Relaxed structures: TiTe

In TiTe, every Te atom was replaced by S or Se. Each began in the structure of TiTe, and the atoms and the lattice relaxed within its symmetry.

TiTe (P63/mmc), unstable to distortion according to a learned potential, relaxed in PBEsol (GPAW):
{"group": "P6_3/mmc", "cell": {"a": 3.602, "c": 7.226}, "sites": [["Te", "2d", "1/3", "2/3", 0.75], ["Ti", "2a", 0, 0, 0]]}

TiSe (P63/mmc), held on the lattice of TiTe, relaxed in PBEsol (GPAW):
{"group": "P6_3/mmc", "cell": {"a": 3.601, "c": 7.228}, "sites": [["Se", "2d", "1/3", "2/3", 0.75], ["Ti", "2a", 0, 0, 0]]}
